Relaxed structures: Ti4IrAu

Films of Ti4IrAu with (110) faces were cut to different thicknesses. Each has the bulk's composition, and bare surfaces. The in-plane lattice was held at the bulk's, and all atoms relaxed.

The (110) surface of Ti4IrAu (P4/mmm), 4.3 Å film, relaxed in r2SCAN:
12
Lattice="10.5128 0 0 0 4.295 0 0 0 15.1383" pbc="T T F"
Ti 1.48 0 6.484
Ti 9.033 0 6.484
Au 5.256 0 6.553
Ir 0 2.148 6.618
Ti 3.375 2.148 6.689
Ti 7.138 2.148 6.689
Ti 3.375 0 8.449
Ti 7.138 0 8.449
Ir 0 0 8.521
Au 5.256 2.148 8.585
Ti 1.48 2.148 8.654
Ti 9.033 2.148 8.654

The (110) surface of Ti4IrAu (P4/mmm), 4.3 Å film, relaxed in PBEsol:
12
Lattice="10.353 0 0 0 4.2766 0 0 0 15.1383" pbc="T T F"
Ti 1.485 0 6.493
Au 5.177 0 6.535
Ti 8.868 0 6.493
Ir 0 2.138 6.622
Ti 3.325 2.138 6.689
Ti 7.028 2.138 6.689
Ti 3.325 0 8.45
Ti 7.028 0 8.45
Ir 0 0 8.516
Ti 1.485 2.138 8.646
Au 5.177 2.138 8.603
Ti 8.868 2.138 8.646

The (110) surface of Ti4IrAu (P4/mmm), 6.4 Å film, relaxed in r2SCAN:
18
Lattice="10.5128 0 0 0 4.295 0 0 0 17.2767" pbc="T T F"
Ti 1.442 0 6.431
Ti 9.071 0 6.431
Au 5.256 0 6.622
Ir 0 2.148 6.609
Ti 3.453 2.148 6.612
Ti 7.06 2.148 6.612
Ir 0 0 8.638
Ti 3.309 0 8.638
Ti 7.204 0 8.638
Ti 1.586 2.148 8.638
Au 5.256 2.148 8.638
Ti 8.927 2.148 8.638
Au 5.256 0 10.655
Ir 0 2.148 10.668
Ti 3.453 2.148 10.665
Ti 7.06 2.148 10.665
Ti 1.442 0 10.846
Ti 9.071 0 10.846

The (110) surface of Ti4IrAu (P4/mmm), 6.4 Å film, relaxed in PBEsol:
18
Lattice="10.353 0 0 0 4.2766 0 0 0 17.2767" pbc="T T F"
Ti 1.444 0 6.448
Ti 8.909 0 6.448
Au 5.177 0 6.634
Ir 0 2.138 6.62
Ti 3.39 2.138 6.594
Ti 6.963 2.138 6.594
Ir 0 0 8.638
Ti 3.263 0 8.638
Ti 7.09 0 8.638
Ti 1.576 2.138 8.638
Au 5.177 2.138 8.638
Ti 8.777 2.138 8.638
Au 5.177 0 10.642
Ir 0 2.138 10.657
Ti 3.39 2.138 10.683
Ti 6.963 2.138 10.683
Ti 1.444 0 10.829
Ti 8.909 0 10.829
